Relaxed structures: AgInSe2

In AgInSe2, one Ag atom in 8 was replaced by Be or Lu. All runs used one cell of 32 atoms, in which the atoms and the lattice relaxed.

AgInSe2 (I-42d), relaxed in vdW-DF2 (VASP):
{"group": "I-42d", "cell": {"a": 6.408, "c": 12.361}, "sites": [["Ag", "4a", 0, 0, 0], ["In", "4b", 0, 0, 0.5], ["Se", "8d", 0.2429, 0.25, 0.625]]}

Be substituting for Ag in AgInSe2 (I-42d), 1 in 8, relaxed in r2SCAN (VASP):
{"group": "I-4", "cell": {"a": 8.586, "c": 23.862}, "sites": [["Ag", "2a", 0, 0, 0], ["Ag", "2b", 0, 0, 0.5], ["Ag", "2d", 0, 0.5, 0.75], ["Ag", "8g", 0.2391, 0.7467, 0.3712], ["Be", "2c", 0, 0.5, 0.25], ["In", "4e", 0, 0, 0.25], ["In", "4f", 0, 0.5, 0.5075], ["In", "8g", 0.2342, 0.7469, 0.1255], ["Se", "8g", 0.0025, 0.2472, 0.8136], ["Se", "8g", 0.0054, 0.2581, 0.0592], ["Se", "8g", 0.0065, 0.7559, 0.5679], ["Se", "8g", 0.0068, 0.2798, 0.3045]]}

Be substituting for Ag in AgInSe2 (I-42d), 1 in 8, relaxed in PBEsol (VASP):
{"group": "I-4", "cell": {"a": 8.485, "c": 23.803}, "sites": [["Ag", "2a", 0, 0, 0], ["Ag", "2b", 0, 0, 0.5], ["Ag", "2d", 0, 0.5, 0.75], ["Ag", "8g", 0.2386, 0.7453, 0.3712], ["Be", "2c", 0, 0.5, 0.25], ["In", "4e", 0, 0, 0.2491], ["In", "4f", 0, 0.5, 0.5075], ["In", "8g", 0.2353, 0.7469, 0.1253], ["Se", "8g", 0.0007, 0.7489, 0.8138], ["Se", "8g", 0.0022, 0.7592, 0.5678], ["Se", "8g", 0.0042, 0.2798, 0.3046], ["Se", "8g", 0.0081, 0.2553, 0.0593]]}

Be substituting for Ag in AgInSe2 (I-42d), 1 in 8, relaxed in vdW-DF2 (VASP):
{"group": "I-4", "cell": {"a": 8.925, "c": 24.898}, "sites": [["Ag", "2a", 0, 0, 0], ["Ag", "2b", 0, 0, 0.5], ["Ag", "2d", 0, 0.5, 0.75], ["Ag", "8g", 0.2381, 0.7461, 0.3715], ["Be", "2c", 0, 0.5, 0.25], ["In", "4e", 0, 0, 0.2483], ["In", "4f", 0, 0.5, 0.5074], ["In", "8g", 0.2345, 0.7455, 0.1259], ["Se", "8g", 0.0025, 0.248, 0.814], ["Se", "8g", 0.0042, 0.2582, 0.0593], ["Se", "8g", 0.0063, 0.2824, 0.3034], ["Se", "8g", 0.0068, 0.7561, 0.568]]}

Lu substituting for Ag in AgInSe2 (I-42d), 1 in 8, relaxed in r2SCAN (VASP):
{"group": "I-4", "cell": {"a": 8.734, "c": 24.247}, "sites": [["Ag", "2a", 0, 0, 0], ["Ag", "2b", 0, 0, 0.5], ["Ag", "2d", 0, 0.5, 0.75], ["Ag", "8g", 0.2445, 0.7536, 0.8738], ["In", "4e", 0, 0, 0.2479], ["In", "4f", 0, 0.5, 0.5019], ["In", "8g", 0.2394, 0.2474, 0.8808], ["Lu", "2c", 0, 0.5, 0.25], ["Se", "8g", 0.002, 0.2504, 0.5625], ["Se", "8g", 0.0022, 0.2537, 0.0602], ["Se", "8g", 0.0064, 0.2522, 0.8137], ["Se", "8g", 0.0097, 0.253, 0.316]]}

Lu substituting for Ag in AgInSe2 (I-42d), 1 in 8, relaxed in PBEsol (VASP):
{"group": "I-4", "cell": {"a": 8.62, "c": 24.193}, "sites": [["Ag", "2a", 0, 0, 0], ["Ag", "2b", 0, 0, 0.5], ["Ag", "2d", 0, 0.5, 0.75], ["Ag", "8g", 0.2445, 0.2499, 0.1266], ["In", "4e", 0, 0, 0.2447], ["In", "4f", 0, 0.5, 0.5019], ["In", "8g", 0.239, 0.2496, 0.8809], ["Lu", "2c", 0, 0.5, 0.25], ["Se", "8g", 0.0005, 0.2566, 0.8138], ["Se", "8g", 0.005, 0.2508, 0.0607], ["Se", "8g", 0.0077, 0.2468, 0.5627], ["Se", "8g", 0.0084, 0.2472, 0.3144]]}

Lu substituting for Ag in AgInSe2 (I-42d), 1 in 8, relaxed in vdW-DF2 (VASP):
{"group": "I-4", "cell": {"a": 9.084, "c": 25.299}, "sites": [["Ag", "2a", 0, 0, 0], ["Ag", "2b", 0, 0, 0.5], ["Ag", "2d", 0, 0.5, 0.75], ["Ag", "8g", 0.2466, 0.7528, 0.8748], ["In", "4e", 0, 0, 0.246], ["In", "4f", 0, 0.5, 0.5019], ["In", "8g", 0.2403, 0.2474, 0.8798], ["Lu", "2c", 0, 0.5, 0.25], ["Se", "8g", 0.0003, 0.25, 0.5628], ["Se", "8g", 0.0012, 0.2541, 0.0605], ["Se", "8g", 0.0042, 0.2527, 0.8138], ["Se", "8g", 0.0095, 0.2535, 0.3133]]}
